Relaxed structures: HgZn4SSe4

In HgZn4SSe4, one Se atom in 12 (site 1 of 4) was replaced by P or As. All runs used one cell of 30 atoms, in which the atoms and the lattice relaxed.

P substituting for Se (site 1 of 4) in HgZn4SSe4 (R3m), 1 in 12, relaxed in r2SCAN:
30
Lattice="-5.9974 -3.4626 0.0001 5.9975 -3.4628 0 1.9989 1.1541 16.6567" pbc="T T T"
Se -0.001 -4.617 0.662
Se 3.998 -4.616 0.668
Se 2 -1.155 0.668
Zn -0.001 -4.617 3.09
Zn 3.999 -4.616 3.099
Zn 2 -1.155 3.099
Se 1.998 -5.77 3.935
Se 0 -2.31 3.935
Se 4 -2.307 3.938
Hg 1.966 -5.752 6.55
Hg -0.001 -2.347 6.55
Hg 4.031 -2.289 6.553
Se 2.02 -3.451 7.812
Se -2.021 -3.449 7.813
Se 0 -0.026 7.813
Zn -1.892 -3.524 10.31
Zn 1.892 -3.525 10.31
Zn 5.997 -3.34 10.31
P 0 -4.617 11.037
Se -1.999 -1.154 11.007
Se 1.999 -1.155 11.007
Zn 0 -4.617 13.35
Zn -2 -1.154 13.474
Zn 1.999 -1.155 13.474
S -3.994 -2.312 14.159
S -0.001 -2.303 14.158
S 3.994 -2.311 14.158
Zn -3.998 -2.31 16.468
Zn -0.001 -2.308 16.468
Zn 3.999 -2.308 16.468

P substituting for Se (site 1 of 4) in HgZn4SSe4 (R3m), 1 in 12, relaxed in PBEsol:
30
Lattice="-5.9617 -3.442 0 5.9618 -3.4422 0 1.9871 1.1473 16.5369" pbc="T T T"
Se -0.001 -4.59 0.655
Se 3.975 -4.588 0.663
Se 1.988 -1.148 0.663
Zn -0.001 -4.59 3.072
Zn 3.975 -4.588 3.082
Zn 1.988 -1.148 3.082
Se 1.985 -5.736 3.914
Se 0 -2.297 3.914
Se 3.977 -2.293 3.916
Hg 1.953 -5.717 6.507
Hg 0 -2.334 6.507
Hg 4.009 -2.275 6.511
Se -2.011 -3.427 7.754
Se 2.011 -3.429 7.754
Se 0.001 -0.028 7.754
Zn -1.884 -3.502 10.235
Zn 1.884 -3.502 10.234
Zn 5.962 -3.323 10.235
Se -1.988 -1.147 10.923
Se 1.987 -1.148 10.923
P 0 -4.59 10.954
Zn 0 -4.59 13.259
Zn -1.988 -1.147 13.377
Zn 1.987 -1.148 13.377
S -3.972 -2.297 14.05
S -0.001 -2.291 14.05
S 3.972 -2.296 14.05
Zn -3.974 -2.297 16.348
Zn -0.001 -2.293 16.348
Zn 3.975 -2.294 16.348

As substituting for Se (site 1 of 4) in HgZn4SSe4 (R3m), 1 in 12, relaxed in r2SCAN:
30
Lattice="-6.0141 -3.4722 0 6.0142 -3.4724 0 2.0048 1.1574 16.6988" pbc="T T T"
Se -0.004 -4.632 0.669
Se 4.009 -4.625 0.679
Se 2.009 -1.16 0.679
Zn -0.002 -4.631 3.099
Zn 4.01 -4.627 3.114
Zn 2.007 -1.159 3.114
Se 2.002 -5.785 3.937
Se 0 -2.319 3.937
Se 4.013 -2.313 3.944
Hg 1.965 -5.765 6.553
Hg 0 -2.36 6.553
Hg 4.049 -2.292 6.562
Se -2.035 -3.453 7.806
Se 2.033 -3.456 7.805
Se 0.002 -0.036 7.806
Zn -1.957 -3.499 10.285
Zn 1.957 -3.5 10.284
Zn 6.015 -3.417 10.285
Se -2.005 -1.157 11.048
Se 2.005 -1.158 11.048
As 0 -4.63 11.06
Zn 0 -4.63 13.452
Zn -2.005 -1.157 13.526
Zn 2.005 -1.158 13.526
S -3.998 -2.322 14.215
S -0.001 -2.301 14.215
S 3.998 -2.321 14.215
Zn -4.004 -2.32 16.529
Zn -0.002 -2.308 16.529
Zn 4.006 -2.317 16.529

As substituting for Se (site 1 of 4) in HgZn4SSe4 (R3m), 1 in 12, relaxed in PBEsol:
30
Lattice="-5.979 -3.452 -0.0001 5.9791 -3.4522 0.0001 1.9933 1.1508 16.581" pbc="T T T"
Se -0.005 -4.605 0.662
Se 3.986 -4.598 0.674
Se 1.997 -1.153 0.674
Zn -0.002 -4.604 3.081
Zn 3.986 -4.6 3.098
Zn 1.995 -1.152 3.098
Se 1.989 -5.751 3.916
Se 0 -2.306 3.916
Se 3.99 -2.299 3.923
Hg 1.952 -5.729 6.511
Hg 0 -2.349 6.511
Hg 4.029 -2.277 6.521
Se -2.026 -3.43 7.747
Se 2.025 -3.434 7.747
Se 0.003 -0.04 7.747
Zn -1.949 -3.476 10.209
Zn 1.95 -3.477 10.208
Zn 5.98 -3.402 10.209
As 0 -4.603 10.977
Se -1.993 -1.15 10.967
Se 1.994 -1.151 10.967
Zn 0 -4.603 13.363
Zn -1.993 -1.15 13.432
Zn 1.993 -1.151 13.432
S -3.976 -2.308 14.109
S -0.001 -2.289 14.109
S 3.977 -2.307 14.109
Zn -3.98 -2.307 16.411
Zn -0.002 -2.294 16.411
Zn 3.983 -2.303 16.412
